Trigonal CoAg2Sn from first principles

CoAg2Sn was derived from CoAg2In (P3m1; itself made from Ag by substitution) by replacing In by Sn.

PBE: plane-wave DFT (VASP), gave the structure
PET-OMat-S: machine-learned potential, relaxed for itself
SCAN: meta-GGA DFT (VASP), at the PBE geometry

Computing times, on virtual CPUs of a shared server
Method | k-points | One run
PBE (VASP) | 14×14×4 | 2.3 min on 1 CPU
SCAN (VASP) | 14×14×4 | 11 min on 2 CPUs
PET-OMat-S | n/a | under 1 s on 1 CPU
One run is the wall time to compute the 4-atom cell from scratch, at fixed geometry with those k-points, plus any analysis of its bands, orbitals and charges, which differs between methods.

A machine-learned potential finds that this structure, once disturbed, distorts and gains at least 120 meV per atom. The density of states is a broadened average over interpolated bands, and can be 20% or more from the value at the Fermi level itself. The Fermi velocity is from interpolated bands, which at times puts it 10 to 20% too low. Bulk CoAg2Sn was computed with parallel spins. At its relaxed geometry under PBE, one antiparallel start ends about 60 meV per magnetic atom higher, and no other order was tried.

Property | Method and value
Formation energy (eV/atom) | PBE gives 0.285, PET-OMat-S gives 0.273
Spin moment per atom (μB) | PBE gives 0.29, SCAN gives 0.42
Volume per atom (Å³) | PBE gives 17.94, PET-OMat-S gives 18.00
Bulk modulus (GPa) | PET-OMat-S gives 80
Density of states at E_F (states/eV per atom) | PBE gives 0.68, SCAN gives 0.57
Mean Fermi velocity (10⁵ m/s) | PBE gives 3.4, SCAN gives 4.5

It has no band gap in PBE, and the states at the Fermi level are mainly Co d.

At 0 K, PET-OMat-S finds it unstable, with imaginary vibration in a supercell of 64 atoms (down to 93i cm⁻¹). In PBE it is unstable against its elements.

The crystal is trigonal (P3m1). Its primitive cell in fractional coordinates:
a, b, c = 3.07, 3.07, 8.793 Å; α, β, γ = 90°, 90°, 120°
Co 0 0 0.9955
Ag 0 0 0.4957
Ag 0.3333 0.6667 0.2305
Sn 0.6667 0.3333 0.7784